Orthorhombic ZrTiPd from first principles

This crystal was modelled from Zr2Au (C2/m) by replacing Au by Pd, then replacing 50% of the Zr by Ti in an ordered pattern.

Our DFT code relaxed the cell in r2SCAN, with our DFT code's soft PAW datasets, plane waves to 500 eV, Gaussian smearing of 0.1 eV. A copy was also relaxed with the hybrid HSE06 (our DFT code), PBEsol (our DFT code) and the machine-learned potential PET-OMat-S.

Computing times, on virtual CPUs of a shared AMD EPYC server
Method | k-points | One run
r2SCAN (our DFT code) | 8×8×8 | 60 s on 1 CPU
r2SCAN (VASP) | 8×8×8 | not given
PBEsol (our DFT code) | 8×8×8 | 44 s on 1 CPU
LAK (VASP) | 8×8×8 | not given
TM (VASP) | 8×8×8 | not given
HSE06 (our DFT code) | 7×7×7 | 86 s on 4 CPUs
PET-OMat-S | n/a | under 1 s on 1 CPU
One run is the wall time to compute the 6-atom cell from scratch, at fixed geometry with those k-points, plus any analysis of its bands, orbitals and charges, which differs between methods.

HSE06 tends to make a metal's bands too wide and its moments too large, so a GGA is often nearer to measurement. The density of states is a broadened average over interpolated bands, and can be 20% or more from the value at the Fermi level itself.

data_ZrTiPd
_symmetry_space_group_name_H-M 'Cmcm'
_symmetry_Int_Tables_number 63
_cell_length_a 4.56
_cell_length_b 10.37
_cell_length_c 4.582
_cell_angle_alpha 90
_cell_angle_beta 90
_cell_angle_gamma 90
loop_
_atom_site_label
_atom_site_fract_x
_atom_site_fract_y
_atom_site_fract_z
Ti1 0 0.0854 0.75
Zr1 0 0.5941 0.25
Pd1 0 0.2535 0.25

Property | r2SCAN | HSE06 | PBEsol | PET-OMat-S
Formation energy (eV/atom) | −0.446 | −0.499 | −0.443 | −0.440
Volume per atom (Å³) | 18.05 | 18.00 | 17.56 | 18.26
Bulk modulus (GPa) | n/a | 138 | 142 | 122
Density of states within 0.4 eV of E_F (states/eV per atom) | 0.71 | 0.54 | 0.77 | n/a
Shear modulus (GPa) | n/a | 50 | 50 | 40
Debye temperature from elasticity (K) | n/a | 329 | 328 | 295

It has no band gap in r2SCAN. It has none in HSE06 either. The force field EAM has no result, as it relaxes the crystal to another structure.

At 0 K, r2SCAN finds no imaginary vibration at the zone centre. Its r2SCAN energy of mixing from Zr2Pd and Ti2Pd in the I4/mmm structure is +39 meV/atom.